Sr3MgIn2 (P4/mmm)

The starting structure is a calculated one from the Alexandria database (agm003439342).

Method
Structure relaxed by r2SCAN in our DFT code. Relaxed separately: the hybrid HSE06 (our DFT code).

Computing times, on virtual CPUs of a shared AMD EPYC server
Method | k-points | One run
r2SCAN (our DFT code) | 9×9×3 | 36 s on 1 CPU
r2SCAN+D3(BJ) (our DFT code) | 9×9×3 | 20 s on 1 CPU
r2SCAN-L (VASP) | 9×9×3 | not given
HSE06 (our DFT code) | 7×7×3 | 32 s on 4 CPUs
One run is the wall time to compute the 6-atom cell from scratch, at fixed geometry with those k-points, plus any analysis of its bands, orbitals and charges, which differs between methods.

The plasma energy is the unscreened one, from the bands' slopes on the Fermi surface, which was sampled on a fine grid of its own, and not on the k-mesh. It is not the plasmon's energy, which is shifted by transitions between bands. Among metals that have been measured, Drude fits to optical data mostly come within 10% of such values for simple and noble metals. They are up to about 40% lower for transition metals and their compounds, and lower still for strongly correlated ones. The mean over directions is a root mean square. The product ρλ of resistivity and mean free path follows from the Fermi surface alone, which was sampled on a fine grid of its own, and not on the k-mesh. It assumes one mean free path λ for all electrons, and gives neither ρ nor λ by itself. The smaller it is, the less resistivity a thin film's or wire's surfaces add. As a guide to real films it is rough: among metals that have been measured, fits to resistivity against thickness match it for some, and are larger for most, at times tenfold. The mean over directions is a harmonic one. HSE06 tends to make a metal's bands too wide and its moments too large, so a GGA is often nearer to measurement.

Properties
Property | r2SCAN | HSE06
Formation energy (eV/atom) | −0.379 | −0.336
Volume per atom (Å³) | 34.52 | 34.79
Drude plasma energy (mean over directions), in eV | 4.60 | n/a
Resistivity times mean free path, ρλ (mean over directions), in 10⁻¹⁶ Ω m² | 16.6 | n/a

It has no band gap in r2SCAN. It has none in HSE06 either.

Stability
At 0 K, PBEsol in our DFT code finds an imaginary vibration in a supercell of 432 atoms, which may only come from too few k-points, though HSE06 finds no imaginary vibration at the zone centre.

Structure
The crystal is tetragonal (P4/mmm). Its primitive cell in POSCAR format:
Sr3MgIn2
1.0
4.1251 0 0
0 4.1251 0
0 0 12.1734
Mg Sr In
1 3 2
Direct
0.5 0.5 0.5
0 0 0
0 0 0.3228
0 0 0.6772
0.5 0.5 0.1627
0.5 0.5 0.8373